Relaxed structures: MgPSe3

The amount of Si in a sheet of MgPSe3 was varied, by putting it in place of one P atom in cells of 70, 40 and 20 atoms. In each cell the atoms and the in-plane lattice relaxed.

A sheet of MgPSe3, relaxed in r2SCAN (our DFT code):
10
Lattice="3.2113 -5.5622 0 3.2113 5.5622 0 0 0 16.4881" pbc="T T F"
Se 4.266 -3.681 6.531
Se 1.102 -1.854 6.531
Se 4.266 -0.027 6.531
P 3.211 -1.854 7.134
Mg 0 0 8.244
Mg 3.211 1.854 8.244
P 3.211 -1.854 9.354
Se 2.157 -3.681 9.957
Se 5.321 -1.854 9.957
Se 2.157 -0.027 9.957

A sheet of MgPSe3, relaxed in LDA (VASP):
10
Lattice="3.145 -5.4473 0 3.145 5.4473 0 0 0 16.4881" pbc="T T F"
Se 4.2 0.011 6.531
Se 1.055 1.805 6.531
Se 4.181 3.632 6.531
P 3.145 -1.816 7.136
Mg 0 0 8.244
Mg 3.145 1.816 8.244
P 3.145 -1.816 9.352
Se 2.09 0.011 9.957
Se 5.235 1.805 9.957
Se 2.109 3.632 9.957

A sheet of MgPSe3, relaxed in SCAN+rVV10 (VASP):
10
Lattice="3.1903 -5.5258 0 3.1903 5.5258 0 0 0 16.4881" pbc="T T F"
Se 4.243 -3.666 6.534
Se 1.084 -1.842 6.534
Se 4.243 -0.018 6.534
P 3.19 -1.842 7.141
Mg 0 0 8.244
Mg 3.19 1.842 8.244
P 3.19 -1.842 9.347
Se 2.137 -3.666 9.954
Se 5.297 -1.842 9.954
Se 2.137 -0.018 9.954

A sheet of MgPSe3, relaxed in r2SCAN+D4 (our DFT code):
10
Lattice="3.1974 -5.538 0 3.1974 5.538 0 0 0 16.4881" pbc="T T F"
Se 4.251 -3.671 6.531
Se 1.09 -1.846 6.531
Se 4.251 -0.021 6.531
P 3.197 -1.846 7.135
Mg 0 0 8.244
Mg 3.197 1.846 8.244
P 3.197 -1.846 9.353
Se 2.144 -3.671 9.957
Se 5.304 -1.846 9.957
Se 2.144 -0.021 9.957

A sheet of MgPSe3, relaxed in HSE03 (our DFT code):
10
Lattice="3.2093 -5.5587 0 3.2093 5.5587 0 0 0 16.4881" pbc="T T F"
Se 4.262 -3.677 6.531
Se 1.103 -1.853 6.531
Se 4.262 -0.029 6.531
P 3.209 -1.853 7.139
Mg 0 0 8.244
Mg 3.209 1.853 8.244
P 3.209 -1.853 9.349
Se 2.156 -3.677 9.957
Se 5.316 -1.853 9.957
Se 2.156 -0.029 9.957

A sheet of MgPSe3, relaxed in HSE06 (VASP):
10
Lattice="3.1999 -5.5423 0 3.1999 5.5423 0 0 0 16.4881" pbc="T T F"
Se 4.25 -3.666 6.535
Se 1.1 -1.847 6.535
Se 4.25 -0.029 6.535
P 3.2 -1.847 7.142
Mg 0 0 8.244
Mg 3.2 1.847 8.244
P 3.2 -1.847 9.346
Se 2.15 -3.666 9.953
Se 5.3 -1.847 9.953
Se 2.15 -0.029 9.953

Si substituting for P in a sheet of MgPSe3, 7.14% Si, spin-polarized, relaxed in r2SCAN (our DFT code):
70
Lattice="16.0532 -5.561 0 -3.2106 16.683 0 0 0 16.4881" pbc="T T F"
Se 10.694 -3.688 6.51
Se 7.526 -1.86 6.518
Se 13.95 -1.846 6.501
Se 4.265 -0.03 6.515
Se 10.69 -0.036 6.501
Se 1.059 1.886 6.518
Se 7.459 1.869 6.538
Se 13.887 1.882 6.501
Se 4.308 3.693 6.543
Se 10.723 3.705 6.51
Se 1.057 5.544 6.51
Se 7.466 5.528 6.531
Se 13.89 5.535 6.518
Se 10.701 7.445 6.543
Se 4.265 7.453 6.531
Se 1.1 9.289 6.538
Se 7.533 9.263 6.531
Se 4.255 11.106 6.543
Se 10.705 11.086 6.538
Se 1.052 13.004 6.515
Se -2.107 14.831 6.515
P 9.635 -1.86 7.114
P 0.004 3.714 7.114
P 6.414 3.699 7.144
P 12.835 3.708 7.114
P 3.206 9.279 7.144
P 9.643 9.267 7.144
P 0 14.829 7.197
Mg 12.853 -3.707 8.218
Mg 12.843 0 8.212
Mg 9.628 1.845 8.218
Mg 3.209 5.563 8.234
Mg 9.631 5.559 8.234
Mg -0.006 7.423 8.218
Mg 6.421 7.415 8.25
Mg 6.423 11.123 8.234
Mg 0.044 -0.006 8.271
Mg 6.394 -0.035 8.271
Mg 3.199 1.816 8.272
Mg 12.881 7.423 8.272
Mg -0.017 11.163 8.271
Mg 3.184 13.005 8.272
P 9.649 -1.857 9.334
P -0.006 3.724 9.334
P 12.831 3.694 9.334
P 6.42 3.701 9.363
P 3.206 9.273 9.363
P 9.638 9.27 9.363
Si 0 14.829 9.446
Se 14.985 -3.653 9.943
Se 11.761 -1.857 9.932
Se 8.608 -0.029 9.943
Se 11.775 1.866 9.932
Se 2.097 3.74 9.948
Se 11.766 5.507 9.948
Se -1.061 5.553 9.932
Se -1.118 9.242 9.943
Se 5.401 12.997 9.948
Se 5.384 -1.856 10.005
Se 2.126 0.03 10.005
Se 5.367 1.878 9.981
Se 8.535 3.705 9.951
Se 5.368 5.534 9.96
Se 2.152 7.439 9.951
Se 8.577 7.443 9.96
Se 5.319 9.267 9.96
Se 11.743 9.27 9.981
Se 2.154 11.096 9.981
Se 8.577 11.1 9.951
Se -1.089 12.948 10.005

Si substituting for P in a sheet of MgPSe3, 7.14% Si, spin-polarized, relaxed in PBEsol (our DFT code):
70
Lattice="15.8805 -5.5012 0 -3.1761 16.5035 0 0 0 16.4881" pbc="T T F"
Se 10.591 -3.67 6.497
Se 7.419 -1.84 6.511
Se 13.777 -1.822 6.49
Se 4.231 -0.011 6.509
Se 10.591 -0.018 6.49
Se 1.06 1.844 6.511
Se 7.386 1.822 6.528
Se 13.746 1.839 6.49
Se 4.235 3.647 6.534
Se 10.582 3.665 6.497
Se 1.059 5.506 6.497
Se 7.395 5.487 6.516
Se 13.754 5.497 6.511
Se 10.605 7.346 6.534
Se 4.231 7.356 6.516
Se 1.061 9.196 6.528
Se 7.431 9.162 6.516
Se 4.217 11.012 6.534
Se 10.609 10.986 6.528
Se 1.051 12.845 6.509
Se -2.106 14.672 6.509
P 9.533 -1.841 7.112
P 0.005 3.675 7.112
P 6.344 3.656 7.142
P 12.696 3.668 7.112
P 3.17 9.181 7.142
P 9.542 9.167 7.142
P 0 14.67 7.203
Mg 12.715 -3.667 8.213
Mg 12.704 0 8.216
Mg 9.524 1.824 8.213
Mg 3.176 5.503 8.229
Mg 9.526 5.5 8.229
Mg -0.006 7.343 8.213
Mg 6.352 7.335 8.244
Mg 6.354 11.001 8.229
Mg 0.046 -0.007 8.275
Mg 6.323 -0.037 8.275
Mg 3.165 1.794 8.276
Mg 12.745 7.345 8.276
Mg -0.017 11.046 8.275
Mg 3.147 12.866 8.276
P 9.547 -1.838 9.335
P -0.006 3.686 9.335
P 12.691 3.653 9.335
P 6.351 3.66 9.364
P 3.17 9.173 9.364
P 9.535 9.171 9.364
Si 0 14.67 9.456
Se 11.661 -1.842 9.942
Se 11.631 1.825 9.942
Se -1.059 5.518 9.942
Se 14.809 -3.631 9.951
Se 5.351 -1.837 10.028
Se 8.507 -0.007 9.951
Se 2.091 0.051 10.028
Se 5.297 1.837 9.993
Se 2.099 3.703 9.956
Se 8.47 3.666 9.956
Se 5.3 5.496 9.966
Se 11.624 5.467 9.956
Se 2.116 7.336 9.956
Se 8.471 7.343 9.966
Se -1.083 9.139 9.951
Se 5.286 9.165 9.966
Se 11.641 9.171 9.993
Se 2.118 10.997 9.993
Se 8.471 11.003 9.956
Se -1.09 12.788 10.028
Se 5.334 12.834 9.956

Si substituting for P in a sheet of MgPSe3, 7.14% Si, spin-polarized, relaxed in r2SCAN+D4 (our DFT code):
70
Lattice="15.9824 -5.5365 0 -3.1965 16.6094 0 0 0 16.4881" pbc="T T F"
Se 10.65 -3.677 6.51
Se 7.486 -1.851 6.518
Se 13.882 -1.838 6.501
Se 4.25 -0.025 6.516
Se 10.646 -0.03 6.501
Se 1.057 1.872 6.518
Se 7.429 1.855 6.537
Se 13.83 1.868 6.501
Se 4.282 3.676 6.542
Se 10.669 3.688 6.51
Se 1.056 5.525 6.51
Se 7.436 5.509 6.53
Se 13.833 5.516 6.518
Se 4.25 7.415 6.53
Se 10.658 7.406 6.542
Se 1.088 9.248 6.537
Se 7.493 9.222 6.53
Se 10.662 11.043 6.537
Se 4.239 11.063 6.542
Se 1.05 12.941 6.516
Se -2.104 14.766 6.516
P 9.593 -1.852 7.115
P 0.004 3.697 7.115
P 6.386 3.682 7.144
P 12.779 3.691 7.115
P 3.192 9.238 7.144
P 9.6 9.226 7.144
P 0 14.764 7.199
Mg 12.795 -3.69 8.218
Mg 12.786 0 8.213
Mg 9.585 1.837 8.218
Mg 3.195 5.539 8.233
Mg 9.588 5.534 8.233
Mg -0.005 7.39 8.218
Mg 6.393 7.382 8.249
Mg 6.396 11.073 8.233
Mg 0.043 -0.005 8.27
Mg 6.367 -0.034 8.27
Mg 3.184 1.809 8.271
Mg 12.823 7.39 8.271
Mg -0.017 11.113 8.27
Mg 3.171 12.947 8.271
P 9.606 -1.849 9.334
P -0.006 3.707 9.334
P 12.775 3.678 9.334
P 6.391 3.685 9.362
P 3.192 9.232 9.362
P 9.596 9.229 9.362
Si 0 14.764 9.447
Se 14.915 -3.643 9.943
Se 11.715 -1.849 9.933
Se 8.567 -0.023 9.943
Se 11.72 1.852 9.933
Se 2.095 3.723 9.948
Se -1.06 5.534 9.933
Se 11.71 5.489 9.948
Se -1.106 9.202 9.943
Se 5.374 12.934 9.948
Se 5.367 -1.848 10.008
Se 2.114 0.035 10.008
Se 5.34 1.864 9.98
Se 8.504 3.688 9.951
Se 5.341 5.515 9.959
Se 2.139 7.401 9.951
Se 8.536 7.405 9.959
Se 5.302 9.226 9.959
Se 11.698 9.229 9.98
Se 2.141 11.053 9.98
Se 8.536 11.057 9.951
Se -1.087 12.886 10.008

Si substituting for P in a sheet of MgPSe3, 7.14% Si, spin-polarized, relaxed in HSE03 (our DFT code):
70
Lattice="16.0396 -5.5563 0 -3.2079 16.6688 0 0 0 16.4881" pbc="T T F"
Se 10.685 -3.683 6.511
Se 7.522 -1.858 6.517
Se 13.94 -1.845 6.501
Se 4.26 -0.034 6.52
Se 10.68 -0.037 6.501
Se 1.056 1.887 6.517
Se 7.453 1.87 6.538
Se 13.876 1.882 6.501
Se 4.305 3.692 6.543
Se 10.716 3.7 6.511
Se 1.055 5.538 6.511
Se 7.457 5.522 6.535
Se 13.878 5.527 6.517
Se 4.262 7.45 6.535
Se 10.69 7.439 6.543
Se 1.101 9.279 6.538
Se 7.529 9.253 6.535
Se 4.252 11.094 6.543
Se 10.693 11.075 6.538
Se 1.048 12.996 6.52
Se -2.101 14.819 6.52
P 9.629 -1.858 7.119
P 0.003 3.712 7.119
P 6.408 3.695 7.149
P 12.824 3.703 7.119
P 3.204 9.271 7.149
P 9.635 9.258 7.149
P 0 14.817 7.202
Mg 12.841 -3.702 8.219
Mg 12.832 0 8.211
Mg 9.621 1.843 8.219
Mg 3.205 5.56 8.234
Mg 9.622 5.552 8.234
Mg -0.006 7.415 8.219
Mg 6.42 11.113 8.234
Mg 0.04 -0.001 8.264
Mg 6.395 -0.034 8.264
Mg 3.193 1.821 8.264
Mg 6.416 7.408 8.253
Mg 12.866 7.411 8.264
Mg -0.019 11.147 8.264
Mg 3.188 12.993 8.264
P 9.641 -1.855 9.328
P -0.006 3.72 9.328
P 12.821 3.691 9.328
P 6.412 3.696 9.359
P 3.203 9.268 9.359
P 9.633 9.262 9.359
Si 0 14.817 9.447
Se 14.975 -3.65 9.94
Se 11.748 -1.854 9.931
Se 8.599 -0.031 9.94
Se 11.768 1.866 9.931
Se 2.094 3.735 9.945
Se -1.06 5.545 9.931
Se 11.758 5.502 9.945
Se -1.118 9.237 9.94
Se 5.396 12.988 9.945
Se 5.377 -1.855 10.014
Se 2.126 0.028 10.014
Se 5.359 1.873 9.976
Se 8.523 3.699 9.952
Se 5.363 5.525 9.962
Se 2.15 7.438 9.952
Se 8.573 7.438 9.962
Se 5.311 9.262 9.962
Se 11.737 9.261 9.976
Se 2.151 11.091 9.976
Se 8.574 11.088 9.952
Se -1.087 12.94 10.014

Si substituting for P in a sheet of MgPSe3, 7.14% Si, spin-polarized, relaxed in HSE06 (our DFT code):
70
Lattice="16.0296 -5.5528 0 -3.2059 16.6585 0 0 0 16.4881" pbc="T T F"
Se 10.678 -3.679 6.513
Se 7.519 -1.856 6.518
Se 13.931 -1.845 6.503
Se 4.258 -0.035 6.523
Se 10.672 -0.037 6.503
Se 1.053 1.886 6.518
Se 7.45 1.871 6.539
Se 13.867 1.882 6.503
Se 4.304 3.691 6.544
Se 10.71 3.697 6.513
Se 1.053 5.534 6.513
Se 7.452 5.519 6.538
Se 13.869 5.522 6.518
Se 4.259 7.446 6.538
Se 10.681 7.434 6.544
Se 7.524 9.247 6.538
Se 1.102 9.271 6.539
Se 4.251 11.086 6.544
Se 10.684 11.069 6.539
Se 1.046 12.989 6.523
Se -2.098 14.811 6.523
P 9.623 -1.857 7.12
P 0.002 3.71 7.12
P 12.816 3.7 7.12
P 6.404 3.693 7.151
P 3.202 9.266 7.151
P 9.629 9.253 7.151
P 0 14.808 7.204
Mg 12.832 -3.7 8.22
Mg 12.824 0 8.211
Mg 9.615 1.843 8.22
Mg 9.616 5.548 8.235
Mg 3.203 5.557 8.235
Mg -0.006 7.41 8.22
Mg 6.417 11.106 8.235
Mg 0.038 0 8.261
Mg 6.393 -0.033 8.261
Mg 3.191 1.821 8.26
Mg 6.412 7.404 8.255
Mg 12.857 7.406 8.26
Mg -0.019 11.139 8.261
Mg 3.188 12.985 8.26
P 9.634 -1.854 9.327
P -0.006 3.717 9.327
P 12.813 3.689 9.327
P 6.408 3.693 9.358
P 3.2 9.263 9.358
P 9.628 9.255 9.358
Si 0 14.808 9.447
Se 14.967 -3.648 9.939
Se 11.739 -1.852 9.93
Se 8.593 -0.032 9.939
Se 11.762 1.866 9.93
Se 2.092 3.732 9.943
Se -1.059 5.54 9.93
Se 11.751 5.499 9.943
Se -1.118 9.233 9.939
Se 5.392 12.98 9.943
Se 5.372 -1.855 10.015
Se 2.126 0.027 10.015
Se 5.355 1.872 9.973
Se 8.516 3.697 9.952
Se 5.359 5.52 9.961
Se 2.149 7.435 9.952
Se 8.57 7.434 9.961
Se 5.307 9.257 9.961
Se 11.731 9.254 9.973
Se 2.149 11.085 9.973
Se 8.571 11.079 9.952
Se -1.086 12.934 10.015

Si substituting for P in a sheet of MgPSe3, 12.5% Si, spin-polarized, relaxed in r2SCAN (our DFT code):
40
Lattice="6.4217 -11.1226 0 6.4217 11.1226 0 0 0 16.4881" pbc="T T F"
Se 7.463 -9.219 6.516
Se 4.301 -7.382 6.523
Se 7.454 -5.562 6.523
Se 4.263 -3.677 6.508
Se 1.106 -1.854 6.508
Se 7.549 -1.854 6.516
Se 4.263 -0.031 6.508
Se 10.721 -0.033 6.523
Se 7.454 1.854 6.523
Se 4.301 3.675 6.523
Se 7.463 5.512 6.516
Se 4.3 7.448 6.523
P 6.41 -7.394 7.129
P 9.657 -1.854 7.129
P 6.41 3.687 7.129
P 3.211 -1.854 7.185
Mg 9.632 1.854 8.209
Mg 3.211 5.561 8.209
Mg 6.408 -3.673 8.258
Mg 0.037 0.005 8.258
Mg 6.408 -0.035 8.258
Mg 3.188 1.824 8.258
Mg 9.609 5.591 8.258
Mg 6.459 7.41 8.258
P 6.409 -7.392 9.348
P 9.659 -1.854 9.348
P 6.408 3.685 9.348
Si 3.211 -1.854 9.432
Se 5.342 -9.211 9.942
Se 8.517 -7.378 9.942
Se 8.617 -3.687 9.942
Se 8.617 -0.021 9.942
Se 8.517 3.67 9.942
Se 5.342 5.503 9.942
Se 5.353 -5.564 9.962
Se 5.381 -1.854 10.002
Se 11.77 -1.854 9.962
Se 2.126 0.025 10.002
Se 5.353 1.856 9.962
Se 8.548 7.39 10.002

Si substituting for P in a sheet of MgPSe3, 12.5% Si, spin-polarized, relaxed in PBEsol (our DFT code):
40
Lattice="6.3514 -11.0009 0 6.3514 11.0009 0 0 0 16.4881" pbc="T T F"
Se 7.391 -9.134 6.505
Se 4.225 -7.289 6.51
Se 7.375 -5.47 6.51
Se 4.229 -3.657 6.501
Se 1.07 -1.833 6.501
Se 7.448 -1.833 6.505
Se 4.229 -0.01 6.501
Se 10.629 -0.015 6.51
Se 7.375 1.803 6.51
Se 4.225 3.622 6.51
Se 7.391 5.467 6.505
Se 4.278 7.349 6.51
P 6.336 -7.308 7.127
P 9.557 -1.833 7.127
P 6.336 3.641 7.127
P 3.176 -1.833 7.19
Mg 9.527 1.833 8.192
Mg 3.176 5.5 8.192
Mg 6.332 -3.627 8.263
Mg 0.044 0.003 8.263
Mg 6.332 -0.04 8.263
Mg 3.151 1.797 8.263
Mg 9.502 5.537 8.263
Mg 6.396 7.331 8.263
P 6.336 -7.308 9.349
P 9.557 -1.833 9.349
P 6.336 3.641 9.349
Si 3.176 -1.833 9.441
Se 8.449 -7.288 9.945
Se 8.518 -3.673 9.945
Se 8.518 0.006 9.945
Se 11.615 1.874 9.945
Se 8.449 3.621 9.945
Se 5.263 5.46 9.945
Se 5.281 -5.479 9.976
Se 5.348 -1.833 10.023
Se 2.09 0.047 10.023
Se 5.281 1.813 9.976
Se 8.441 7.286 10.023
Se 5.317 9.167 9.976

Si substituting for P in a sheet of MgPSe3, 12.5% Si, spin-polarized, relaxed in r2SCAN+D4 (our DFT code):
40
Lattice="6.3932 -11.0733 0 6.3932 11.0733 0 0 0 16.4881" pbc="T T F"
Se 7.434 -9.185 6.515
Se 4.275 -7.351 6.522
Se 7.425 -5.532 6.522
Se 4.248 -3.666 6.51
Se 1.094 -1.846 6.51
Se 7.508 -1.846 6.515
Se 4.248 -0.025 6.51
Se 10.676 -0.027 6.522
Se 7.425 1.841 6.522
Se 4.275 3.659 6.522
Se 7.434 5.494 6.515
Se 4.283 7.409 6.522
P 6.381 -7.362 7.129
P 9.613 -1.846 7.129
P 6.381 3.671 7.129
P 3.197 -1.846 7.189
Mg 9.59 1.846 8.208
Mg 3.197 5.537 8.208
Mg 6.381 -3.657 8.256
Mg 0.036 0.006 8.256
Mg 6.381 -0.034 8.256
Mg 3.174 1.818 8.256
Mg 9.567 5.565 8.256
Mg 6.429 7.376 8.256
P 6.38 -7.36 9.347
P 9.616 -1.846 9.347
P 6.38 3.669 9.347
Si 3.197 -1.846 9.435
Se 5.315 -9.176 9.941
Se 8.486 -7.345 9.941
Se 8.575 -3.676 9.941
Se 8.575 -0.015 9.941
Se 8.486 3.654 9.941
Se 5.315 5.485 9.941
Se 5.326 -5.533 9.961
Se 5.363 -1.846 10.007
Se 2.113 0.031 10.007
Se 5.326 1.842 9.961
Se 8.507 7.352 10.007
Se 5.332 9.228 9.961

Si substituting for P in a sheet of MgPSe3, 12.5% Si, spin-polarized, relaxed in HSE03 (our DFT code):
40
Lattice="6.4149 -11.1109 0 6.4149 11.1109 0 0 0 16.4881" pbc="T T F"
Se 7.454 -9.207 6.515
Se 4.297 -7.376 6.521
Se 7.447 -5.557 6.521
Se 4.257 -3.67 6.518
Se 10.709 -3.67 6.521
Se 1.108 -1.852 6.518
Se 7.545 -1.852 6.515
Se 4.257 -0.033 6.518
Se 10.709 -0.033 6.521
Se 7.447 1.853 6.521
Se 4.297 3.672 6.521
Se 7.454 5.503 6.515
P 6.402 -7.385 7.132
P 9.648 -1.852 7.132
P 6.402 3.681 7.132
P 3.207 -1.852 7.196
Mg 6.405 -3.668 8.25
Mg 0.036 0.009 8.25
Mg 6.405 -0.035 8.25
Mg 3.182 1.826 8.25
Mg 9.622 1.852 8.208
Mg 3.207 5.555 8.208
Mg 9.597 5.582 8.25
Mg 6.45 7.398 8.25
P 6.4 -7.382 9.341
P 9.651 -1.852 9.341
P 6.4 3.679 9.341
Si 3.207 -1.852 9.439
Se 5.338 -9.199 9.94
Se 8.505 -7.371 9.94
Se 8.609 -3.68 9.94
Se 8.609 -0.024 9.94
Se 8.505 3.667 9.94
Se 5.338 5.495 9.94
Se 5.346 -5.556 9.957
Se 5.374 -1.852 10.017
Se 2.124 0.024 10.017
Se 5.346 1.852 9.957
Se 8.539 7.383 10.017
Se 5.346 9.259 9.957

Si substituting for P in a sheet of MgPSe3, 12.5% Si, spin-polarized, relaxed in HSE06 (VASP):
40
Lattice="6.3964 -11.0788 0 6.3964 11.0788 0 0 0 16.4881" pbc="T T F"
Se 7.432 -9.18 6.519
Se 4.284 -7.356 6.524
Se 7.427 -5.542 6.524
Se 4.245 -3.66 6.525
Se 10.677 -3.661 6.524
Se 1.104 -1.846 6.525
Se 7.523 -1.846 6.519
Se 4.245 -0.033 6.525
Se 10.677 -0.032 6.524
Se 7.427 1.849 6.524
Se 4.284 3.663 6.524
Se 7.432 5.487 6.519
P 6.383 -7.363 7.135
P 9.621 -1.846 7.135
P 6.383 3.67 7.135
P 3.198 -1.846 7.2
Mg 6.387 -3.658 8.247
Mg 0.035 0.01 8.247
Mg 6.387 -0.035 8.247
Mg 3.172 1.821 8.247
Mg 9.595 1.846 8.208
Mg 3.198 5.539 8.208
Mg 9.568 5.565 8.247
Mg 6.431 7.376 8.247
P 6.382 -7.361 9.338
P 9.624 -1.846 9.338
P 6.382 3.668 9.338
Si 3.198 -1.846 9.438
Se 5.323 -9.172 9.937
Se 8.48 -7.35 9.937
Se 8.584 -3.669 9.937
Se 8.584 -0.024 9.937
Se 8.48 3.657 9.937
Se 5.323 5.479 9.937
Se 5.33 -5.538 9.953
Se 5.359 -1.846 10.017
Se 2.118 0.025 10.017
Se 5.33 1.846 9.953
Se 8.514 7.361 10.017
Se 5.331 9.232 9.953

Si substituting for P in a sheet of MgPSe3, 25% Si, relaxed in r2SCAN (our DFT code):
20
Lattice="0 11.1099 0 -6.4184 0 0 0 0 16.4881" pbc="T T F"
Se -5.395 1.876 6.507
Se -2.131 3.703 6.514
Se -5.395 5.531 6.507
Se -2.123 7.442 6.499
Se -5.288 9.258 6.491
Se -2.123 11.074 6.499
P -0.022 3.703 7.123
P -3.186 9.258 7.18
Mg -3.231 1.821 8.223
Mg -3.231 5.586 8.223
Mg -6.395 7.437 8.267
Mg -6.395 11.08 8.267
P -0.03 3.703 9.342
Si -3.177 9.258 9.428
Se -1.092 1.883 9.947
Se -4.343 3.703 9.93
Se -1.092 5.524 9.947
Se -4.263 0.026 9.988
Se -4.263 7.381 9.988
Se -1.007 9.258 10.011

Si substituting for P in a sheet of MgPSe3, 25% Si, relaxed in PBEsol (our DFT code):
20
Lattice="0 10.9101 0 -6.3692 0 0 0 0 16.4881" pbc="T T F"
Se -5.35 1.808 6.496
Se -2.135 3.637 6.496
Se -5.35 5.465 6.496
Se -2.08 7.282 6.488
Se -5.257 9.092 6.483
Se -2.08 10.902 6.488
P -0.024 3.637 7.12
P -3.155 9.092 7.178
Mg -3.204 1.78 8.203
Mg -3.204 5.493 8.203
Mg -6.342 7.315 8.266
Mg -6.342 10.868 8.266
P -0.044 3.637 9.342
Si -3.136 9.092 9.431
Se -4.3 3.637 9.94
Se -4.249 0.054 10.012
Se -1.112 1.814 9.959
Se -1.112 5.46 9.959
Se -4.249 7.219 10.012
Se -0.968 9.092 10.041

Si substituting for P in a sheet of MgPSe3, 25% Si, relaxed in LDA (VASP):
20
Lattice="0 10.7913 0 -6.3048 0 0 0 0 16.4881" pbc="T T F"
Se -2.047 0.007 6.5
Se -5.286 1.769 6.505
Se -2.131 3.597 6.504
Se -5.286 5.425 6.505
Se -2.047 7.188 6.5
Se -5.222 8.993 6.496
P -0.022 3.597 7.122
P -3.122 8.993 7.185
Mg -3.171 1.762 8.199
Mg -3.171 5.432 8.199
Mg -6.279 7.234 8.266
Mg -6.279 10.751 8.266
P -0.041 3.597 9.339
Si -3.105 8.993 9.432
Se -1.113 1.778 9.949
Se -4.234 3.597 9.928
Se -1.113 5.417 9.949
Se -4.217 0.071 10.002
Se -4.217 7.123 10.002
Se -0.941 8.993 10.035

Si substituting for P in a sheet of MgPSe3, 25% Si, relaxed in SCAN+rVV10 (VASP):
20
Lattice="0 10.9994 0 -6.3944 0 0 0 0 16.4881" pbc="T T F"
Se -5.373 1.846 6.514
Se -2.129 3.666 6.517
Se -5.373 5.487 6.514
Se -2.108 7.354 6.499
Se -5.267 9.166 6.492
Se -2.108 10.978 6.499
P -0.025 3.666 7.139
P -3.17 9.166 7.178
Mg -3.216 1.801 8.213
Mg -3.216 5.532 8.213
Mg -6.368 7.368 8.26
Mg -6.368 10.964 8.26
P -0.042 3.666 9.343
Si -3.155 9.166 9.424
Se -1.098 1.844 9.947
Se -4.331 3.666 9.933
Se -1.098 5.489 9.947
Se -4.254 0.036 9.99
Se -4.254 7.297 9.99
Se -0.99 9.166 10.011

Si substituting for P in a sheet of MgPSe3, 25% Si, relaxed in r2SCAN+D4 (our DFT code):
20
Lattice="0 11.0601 0 -6.3909 0 0 0 0 16.4881" pbc="T T F"
Se -5.369 1.861 6.506
Se -2.128 3.687 6.512
Se -5.369 5.512 6.506
Se -2.111 7.403 6.5
Se -5.272 9.217 6.494
Se -2.111 11.031 6.5
P -0.023 3.687 7.123
P -3.172 9.217 7.182
Mg -3.218 1.813 8.22
Mg -3.218 5.561 8.22
Mg -6.367 7.403 8.264
Mg -6.367 11.03 8.264
P -0.032 3.687 9.34
Si -3.16 9.217 9.43
Se -1.093 1.867 9.946
Se -4.32 3.687 9.93
Se -1.093 5.506 9.946
Se -4.247 0.032 9.992
Se -4.247 7.342 9.992
Se -0.994 9.217 10.015

Si substituting for P in a sheet of MgPSe3, 25% Si, relaxed in HSE06 (our DFT code):
20
Lattice="0 11.1169 0 -6.3948 0 0 0 0 16.4881" pbc="T T F"
Se -5.373 1.881 6.506
Se -2.123 3.706 6.513
Se -5.373 5.53 6.506
Se -2.119 7.452 6.509
Se -5.268 9.264 6.497
Se -2.119 11.077 6.509
P -0.022 3.706 7.125
P -3.174 9.264 7.188
Mg -3.222 1.834 8.225
Mg -3.222 5.577 8.225
Mg -6.37 7.428 8.251
Mg -6.37 11.1 8.251
P -0.028 3.706 9.332
Si -3.167 9.264 9.432
Se -1.083 1.884 9.938
Se -4.322 3.706 9.925
Se -1.083 5.527 9.938
Se -4.257 0.015 9.997
Se -4.257 7.396 9.997
Se -0.997 9.264 10.017
